Relaxed structures: SrAg2Al5

One point defect at a time was put into SrAg2Al5: Al vacancy (2-fold site); Sr vacancy. The perfect cell has 32 atoms. Its lattice was held, and the atoms relaxed.

SrAg2Al5 (Immm), relaxed in r2SCAN+SOC:
{"group": "Immm", "cell": {"a": 4.176, "b": 7.492, "c": 10.132}, "sites": [["Ag", "4j", 0, 0.5, 0.2499], ["Al", "2d", 0, 0.5, 0], ["Al", "8l", 0, 0.184, 0.3572], ["Sr", "2a", 0, 0, 0]]}

A neutral Al vacancy (2-fold site) in SrAg2Al5 (Immm), 32-atom cell, relaxed in r2SCAN:
{"group": "Fmmm", "cell": {"a": 8.354, "b": 14.981, "c": 20.258}, "sites": [["Ag", "8i", 0, 0, 0.116], ["Ag", "8i", 0, 0, 0.3746], ["Ag", "16j", 0.25, 0.25, 0.1253], ["Al", "4b", 0, 0, 0.5], ["Al", "8f", 0.25, 0.25, 0.25], ["Al", "16m", 0, 0.156, 0.1764], ["Al", "16m", 0, 0.1583, 0.323], ["Al", "32p", 0.2498, 0.0907, 0.0707], ["Sr", "8d", 0.25, 0, 0.25], ["Sr", "8h", 0, 0.2471, 0.5]]}

A neutral Al vacancy (2-fold site) in SrAg2Al5 (Immm), 32-atom cell, relaxed in PBEsol:
{"group": "Fmmm", "cell": {"a": 8.283, "b": 14.968, "c": 20.155}, "sites": [["Ag", "8i", 0, 0, 0.1163], ["Ag", "8i", 0, 0, 0.3747], ["Ag", "16j", 0.25, 0.25, 0.1251], ["Al", "4b", 0, 0, 0.5], ["Al", "8f", 0.25, 0.25, 0.25], ["Al", "16m", 0, 0.155, 0.1763], ["Al", "16m", 0, 0.1577, 0.3233], ["Al", "32p", 0.2479, 0.0914, 0.0707], ["Sr", "8d", 0.25, 0, 0.25], ["Sr", "8h", 0, 0.2459, 0.5]]}

A neutral Al vacancy (2-fold site) in SrAg2Al5 (Immm), 32-atom cell, relaxed in r2SCAN+SOC:
{"group": "Fmmm", "cell": {"a": 8.351, "b": 14.985, "c": 20.265}, "sites": [["Ag", "8i", 0, 0, 0.1253], ["Ag", "8i", 0, 0, 0.384], ["Ag", "16j", 0.25, 0.25, 0.1254], ["Al", "4a", 0, 0, 0], ["Al", "8f", 0.25, 0.25, 0.25], ["Al", "16m", 0, 0.1559, 0.3236], ["Al", "16m", 0, 0.1583, 0.1769], ["Al", "32p", 0.2498, 0.0908, 0.4293], ["Sr", "8d", 0.25, 0, 0.25], ["Sr", "8h", 0, 0.2472, 0]]}

A neutral Sr vacancy in SrAg2Al5 (Immm), 32-atom cell, relaxed in r2SCAN:
{"group": "Fmmm", "cell": {"a": 8.354, "b": 14.981, "c": 20.258}, "sites": [["Ag", "16m", 0, 0.2488, 0.3756], ["Ag", "16n", 0.2474, 0, 0.1248], ["Al", "8d", 0.25, 0, 0.25], ["Al", "8h", 0, 0.2445, 0.5], ["Al", "16m", 0, 0.0915, 0.3217], ["Al", "16m", 0, 0.0921, 0.1773], ["Al", "32p", 0.243, 0.1564, 0.07], ["Sr", "4b", 0, 0, 0.5], ["Sr", "8f", 0.25, 0.25, 0.25]]}

A neutral Sr vacancy in SrAg2Al5 (Immm), 32-atom cell, relaxed in PBEsol:
{"group": "Fmmm", "cell": {"a": 8.283, "b": 14.968, "c": 20.155}, "sites": [["Ag", "16m", 0, 0.2491, 0.3753], ["Ag", "16n", 0.247, 0, 0.1246], ["Al", "8d", 0.25, 0, 0.25], ["Al", "8h", 0, 0.2435, 0.5], ["Al", "16m", 0, 0.0923, 0.3224], ["Al", "16m", 0, 0.0928, 0.1774], ["Al", "32p", 0.2431, 0.1557, 0.0704], ["Sr", "4b", 0, 0, 0.5], ["Sr", "8f", 0.25, 0.25, 0.25]]}

A neutral Sr vacancy in SrAg2Al5 (Immm), 32-atom cell, relaxed in r2SCAN+SOC:
{"group": "Fmmm", "cell": {"a": 8.351, "b": 14.985, "c": 20.265}, "sites": [["Ag", "16m", 0, 0.2486, 0.3756], ["Ag", "16n", 0.2477, 0, 0.1249], ["Al", "8d", 0.25, 0, 0.25], ["Al", "8h", 0, 0.2443, 0.5], ["Al", "16m", 0, 0.0916, 0.3216], ["Al", "16m", 0, 0.0921, 0.177], ["Al", "32p", 0.2428, 0.1564, 0.07], ["Sr", "4b", 0, 0, 0.5], ["Sr", "8f", 0.25, 0.25, 0.25]]}
